Relaxed structures: SiO2

Biaxial strain was applied to SiO2 in the (0001) plane. Positive strain is tensile. The atoms and the rest of the lattice relaxed, so that the only stress is the imposed one.

SiO2 (P3121), relaxed in WC (SIESTA):
{"group": "P3_121", "cell": {"a": 4.883, "c": 5.379}, "sites": [["O", "6c", 0.1271, 0.7204, 0.441], ["Si", "3a", 0, 0.4625, "2/3"]]}

SiO2 (P3121), -0.5% biaxial strain in the (0001) plane, relaxed in PBEsol (VASP):
{"group": "P3_121", "cell": {"a": 4.934, "c": 5.459}, "sites": [["O", "6c", 0.1433, 0.7311, 0.4512], ["Si", "3a", 0, 0.4692, "2/3"]]}

SiO2 (P3121), -0.5% biaxial strain in the (0001) plane, relaxed in WC (SIESTA):
{"group": "P3_121", "cell": {"a": 4.858, "c": 5.386}, "sites": [["O", "6c", 0.1239, 0.7181, 0.4397], ["Si", "3a", 0, 0.4612, "2/3"]]}

SiO2 (P3121), +0.5% biaxial strain in the (0001) plane, relaxed in PBEsol (VASP):
{"group": "P3_121", "cell": {"a": 4.983, "c": 5.448}, "sites": [["O", "6c", 0.1506, 0.7368, 0.4552], ["Si", "3a", 0, 0.4723, "2/3"]]}

SiO2 (P3121), +0.5% biaxial strain in the (0001) plane, relaxed in PBE (Quantum ESPRESSO):
{"group": "P3_121", "cell": {"a": 5.047, "c": 5.505}, "sites": [["O", "6c", 0.1627, 0.7476, 0.4638], ["Si", "3a", 0, 0.4783, "2/3"]]}

SiO2 (P3121), +0.5% biaxial strain in the (0001) plane, relaxed in WC (SIESTA):
{"group": "P3_121", "cell": {"a": 4.907, "c": 5.372}, "sites": [["O", "6c", 0.13, 0.7226, 0.4423], ["Si", "3a", 0, 0.4636, "2/3"]]}

SiO2 (P3121), +1% biaxial strain in the (0001) plane, relaxed in WC (SIESTA):
{"group": "P3_121", "cell": {"a": 4.931, "c": 5.363}, "sites": [["O", "6c", 0.1331, 0.7248, 0.4437], ["Si", "3a", 0, 0.4648, "2/3"]]}

SiO2 (P3121), +1% biaxial strain in the (0001) plane, other dimensions held, relaxed in PBEsol (VASP):
{"group": "P3_121", "cell": {"a": 5.008, "c": 5.453}, "sites": [["O", "6c", 0.1552, 0.7405, 0.458], ["Si", "3a", 0, 0.4743, "2/3"]]}

SiO2 (P3121), +1% biaxial strain in the (0001) plane, other dimensions held, relaxed in PBE (Quantum ESPRESSO):
{"group": "P3_121", "cell": {"a": 5.072, "c": 5.51}, "sites": [["O", "6c", 0.1681, 0.7522, 0.4675], ["Si", "3a", 0, 0.4807, "2/3"]]}

SiO2 (P3121), +1% biaxial strain in the (0001) plane, other dimensions held, relaxed in WC (SIESTA):
{"group": "P3_121", "cell": {"a": 4.931, "c": 5.379}, "sites": [["O", "6c", 0.1339, 0.7255, 0.4445], ["Si", "3a", 0, 0.4653, "2/3"]]}
